Relaxed structures: GeSi2

One point defect at a time was put into GeSi2: Si vacancy (site 2 of 4); Si vacancy (site 4 of 4); H interstitial. The perfect cell has 36 atoms. Its lattice was held, and the atoms relaxed.

GeSi2 (C2/m), relaxed in PBE (GPAW):
{"group": "C2/m", "cell": {"a": 14.613, "b": 3.921, "c": 9.375, "beta": 105.99}, "sites": [["Ge", "4i", 0.0903, 0.5, 0.2427], ["Ge", "4i", 0.1323, 0, 0.7006], ["Si", "4i", 0.0339, 0.5, 0.6296], ["Si", "4i", 0.0765, 0, 0.0865], ["Si", "4i", 0.2022, 0, 0.9674], ["Si", "4i", 0.2434, 0.5, 0.4266]]}

A neutral Si vacancy (site 2 of 4) in GeSi2 (C2/m), 36-atom cell, relaxed in PBE (GPAW):
35
Lattice="-2.5841 0 9.0121 7.3064 -5.8808 0.0008 7.3064 5.8808 0.0008" pbc="T T T"
Si 4.298 -1.95 0.259
Si 11.567 0 0.296
Si 4.298 1.95 0.259
Si 8.198 -1.959 0.795
Si 0.901 0 0.777
Si 8.198 1.959 0.795
Ge 7.995 -3.928 2.191
Ge 7.95 0 2.222
Ge 7.995 3.928 2.191
Ge 4.612 -1.939 2.721
Ge 11.895 0 2.703
Ge 4.612 1.939 2.721
Si 5.848 -3.921 3.342
Si 5.848 3.921 3.342
Si 5.856 0 3.512
Si 9.752 0 3.848
Si 2.446 -1.972 3.856
Si 2.446 1.972 3.856
Si 9.511 -1.945 5.189
Si 2.361 0 5.185
Si 9.511 1.945 5.189
Si 6.172 -3.884 5.678
Si 6.172 3.884 5.678
Ge 7.294 -1.8 6.281
Ge 0.179 0 6.314
Ge 7.294 1.8 6.281
Ge 4.299 0 6.708
Ge 4.01 -3.927 6.823
Ge 4.01 3.927 6.823
Si 3.867 -1.921 8.191
Si 11.131 0 8.243
Si 3.867 1.921 8.191
Si 7.743 -1.946 8.696
Si 0.463 0 8.721
Si 7.743 1.946 8.696

A neutral Si vacancy (site 4 of 4) in GeSi2 (C2/m), 36-atom cell, relaxed in PBE (GPAW):
35
Lattice="-2.5841 0 9.0121 7.3064 -5.8808 0.0008 7.3064 5.8808 0.0008" pbc="T T T"
Si 4.301 -1.96 0.283
Si 11.522 -0.033 0.28
Si 4.216 1.993 0.28
Si 8.377 -1.96 0.63
Si 0.889 -0.003 0.775
Si 8.195 1.963 0.776
Ge 8.041 -3.872 2.125
Ge 8.041 -0.049 2.125
Ge 7.996 3.921 2.188
Ge 4.603 -1.96 2.687
Ge 11.89 -0.007 2.685
Ge 4.584 1.967 2.684
Si 5.893 -3.893 3.325
Si 5.893 -0.028 3.325
Si 5.85 3.921 3.337
Si 2.458 -1.96 3.837
Si 9.743 -0.017 3.861
Si 2.436 1.977 3.861
Si 9.501 -1.96 5.233
Si 2.254 -0.001 5.156
Si 9.561 1.961 5.157
Si 6.194 -3.885 5.702
Si 6.194 -0.036 5.702
Si 6.158 3.921 5.676
Ge 0.111 0.002 6.309
Ge 7.418 1.959 6.309
Ge 7.418 -1.96 6.599
Ge 4.019 -3.928 6.811
Ge 4.019 0.007 6.811
Ge 4.016 3.921 6.834
Si 3.869 -1.96 8.229
Si 11.095 0.006 8.252
Si 3.789 1.955 8.251
Si 0.451 0.015 8.714
Si 7.758 1.945 8.714

A neutral H interstitial in GeSi2 (C2/m), 36-atom cell, relaxed in PBE (GPAW):
37
Lattice="-2.5841 0 9.0121 7.3064 -5.8808 0.0008 7.3064 5.8808 0.0008" pbc="T T T"
Si 10.381 -1.96 0.241
Si 4.238 -1.96 0.292
Si 11.611 0.072 0.304
Si 4.305 1.888 0.303
Si 8.089 -1.96 0.749
Si 0.881 0.008 0.77
Si 8.188 1.952 0.771
H 10.401 -1.96 1.832
Ge 7.973 -3.908 2.177
Ge 7.973 -0.013 2.177
Ge 7.99 3.921 2.171
Ge 4.603 -1.96 2.706
Ge 11.932 0.046 2.72
Ge 4.626 1.914 2.719
Si 5.843 3.921 3.313
Si 5.877 -3.895 3.388
Si 5.877 -0.026 3.388
Si 2.449 -1.96 3.832
Si 9.765 -0.023 3.81
Si 2.459 1.983 3.809
Si 2.254 0.016 5.133
Si 9.561 1.945 5.134
Si 9.528 -1.96 5.161
Si 6.214 -3.862 5.728
Si 6.214 -0.058 5.728
Si 6.166 3.921 5.655
Ge 0.114 0.003 6.296
Ge 7.42 1.957 6.297
Ge 7.497 -1.96 6.521
Ge 4.028 -3.923 6.788
Ge 4.028 0.003 6.788
Ge 4.017 3.921 6.796
Si 3.756 -1.96 8.18
Si 11.134 0.009 8.205
Si 3.828 1.952 8.204
Si 0.435 -0.012 8.709
Si 7.741 1.972 8.71
